Relaxed structures: GeSi3O8

Biaxial strain was applied to GeSi3O8 in the (001) plane. Positive strain is tensile. Indices refer to the conventional cell of the ordered crystal (C2). On the tetragonal axes of the simpler crystal in which Si and Ge aren't told apart, (001) is of the type {001}. The atoms and the rest of the lattice relaxed, so that the only stress is the imposed one.

GeSi3O8 (C2), -2% biaxial strain in the (001) plane, relaxed in PBEsol (GPAW):
{"group": "C2", "cell": {"a": 6.939, "b": 6.931, "c": 6.971, "beta": 90.19}, "sites": [["Ge", "2b", 0, 0.6857, 0.5], ["O", "4c", 0.0395, 0.8177, 0.2882], ["O", "4c", 0.0542, 0.1885, 0.1884], ["O", "4c", 0.1801, 0.4549, 0.9384], ["O", "4c", 0.1989, 0.5366, 0.5524], ["Si", "2a", 0, 0.3175, 0], ["Si", "4c", 0.1835, 0.0006, 0.2463]]}

GeSi3O8 (C2), -1% biaxial strain in the (001) plane, relaxed in PBEsol (GPAW):
{"group": "C2", "cell": {"a": 7.01, "b": 7.002, "c": 6.97, "beta": 90.24}, "sites": [["Ge", "2b", 0, 0.6884, 0.5], ["O", "4c", 0.0428, 0.8208, 0.2901], ["O", "4c", 0.0591, 0.1859, 0.1862], ["O", "4c", 0.1767, 0.451, 0.9353], ["O", "4c", 0.1965, 0.5404, 0.5528], ["Si", "2a", 0, 0.3144, 0], ["Si", "4c", 0.1866, 0.0005, 0.2468]]}

GeSi3O8 (C2), +1% biaxial strain in the (001) plane, relaxed in PBEsol (GPAW):
{"group": "C2", "cell": {"a": 7.151, "b": 7.144, "c": 6.976, "beta": 90.32}, "sites": [["Ge", "2b", 0, 0.6942, 0.5], ["O", "4c", 0.0497, 0.827, 0.2943], ["O", "4c", 0.0694, 0.1806, 0.1808], ["O", "4c", 0.1696, 0.4427, 0.9282], ["O", "4c", 0.1919, 0.5484, 0.554], ["Si", "2a", 0, 0.3079, 0], ["Si", "4c", 0.1932, 0.0003, 0.2479]]}

GeSi3O8 (C2), +2% biaxial strain in the (001) plane, relaxed in PBEsol (GPAW):
{"group": "C2", "cell": {"a": 7.222, "b": 7.214, "c": 6.983, "beta": 90.35}, "sites": [["Ge", "2b", 0, 0.6973, 0.5], ["O", "4c", 0.0531, 0.8302, 0.2966], ["O", "4c", 0.0749, 0.1778, 0.1775], ["O", "4c", 0.1657, 0.4383, 0.924], ["O", "4c", 0.1897, 0.5526, 0.5547], ["Si", "2a", 0, 0.3044, 0], ["Si", "4c", 0.1967, 0.0002, 0.2486]]}

GeSi3O8 (C2), +2% biaxial strain in the (001) plane, other dimensions held, relaxed in PBEsol (GPAW):
{"group": "C2", "cell": {"a": 7.222, "b": 7.214, "c": 6.974, "beta": 90.28}, "sites": [["Ge", "2b", 0, 0.697, 0.5], ["O", "4c", 0.053, 0.8301, 0.2965], ["O", "4c", 0.0746, 0.1779, 0.1778], ["O", "4c", 0.1659, 0.4385, 0.9244], ["O", "4c", 0.1898, 0.5525, 0.5545], ["Si", "2a", 0, 0.3045, 0], ["Si", "4c", 0.1965, 0.0002, 0.2486]]}
